Crystal record: CoRu3Ag6Cu6 (Pm)

This crystal was derived from Co2Ag3Cu3 (R-3m; itself made from Cu by substitution) by replacing 75% of the Co by Ru in an ordered pattern.

PBEsol: plane-wave DFT, gave the structure
HSE06: hybrid DFT, at the PBEsol geometry
MACE-MPA-0: machine-learned potential, relaxed for itself

Computing times, on virtual CPUs of a shared AMD EPYC server
Method | k-points | One run
PBEsol | 13×7×2 | 4.9 min on 6 CPUs
r2SCAN | 13×7×2 | 2.8 min on 16 CPUs
HSE06 | 12×7×2 | 6.6 min on 16 CPUs
HSE12 | 12×7×2 | 9.3 min on 16 CPUs
MACE-MPA-0 | n/a | under 1 s on 1 CPU
One run is the wall time to compute the 16-atom cell from scratch, at fixed geometry with those k-points, plus any analysis of its bands, orbitals and charges, which differs between methods.

HSE06 tends to make a metal's bands too wide and its moments too large, so a GGA is often nearer to measurement. The density of states is a broadened average over interpolated bands, and can be 20% or more from the value at the Fermi level itself. The spins were started parallel, and another order may lie lower.

Property | PBEsol | HSE06 | MACE-MPA-0
Formation energy (eV/atom) | 0.289 | n/a | 0.286
Spin moment per atom (μB) | 0.12 | 0.39 | n/a
Volume per atom (Å³) | 13.74 | n/a | 14.66
Bulk modulus (GPa) | n/a | n/a | 128
Density of states within 0.4 eV of E_F (states/eV per atom) | 0.73 | 0.36 | n/a

It has no band gap in PBEsol. It has none in HSE06 or HSE12 either.

At 0 K, MACE-MPA-0 finds no imaginary vibration at the zone centre. In PBEsol it is unstable against its elements.

The crystal is monoclinic (Pm). Its primitive cell in fractional coordinates:
a, b, c = 2.675, 4.662, 17.696 Å; α, β, γ = 95.1°, 90°, 90°
Ru 0.5 0.1322 0.8826
Ru 0.5 0.8737 0.1156
Ru 0 0.3751 0.1155
Co 0 0.6263 0.8829
Cu 0 0.1239 0.3752
Cu 0.5 0.626 0.375
Cu 0 0.8696 0.6268
Cu 0.5 0.3751 0.6261
Cu 0 0.9992 0.9978
Cu 0.5 0.5074 0.9972
Ag 0 0.7514 0.2503
Ag 0.5 0.2516 0.2504
Ag 0.5 0.9986 0.5014
Ag 0 0.4984 0.5002
Ag 0 0.2465 0.7499
Ag 0.5 0.7452 0.7531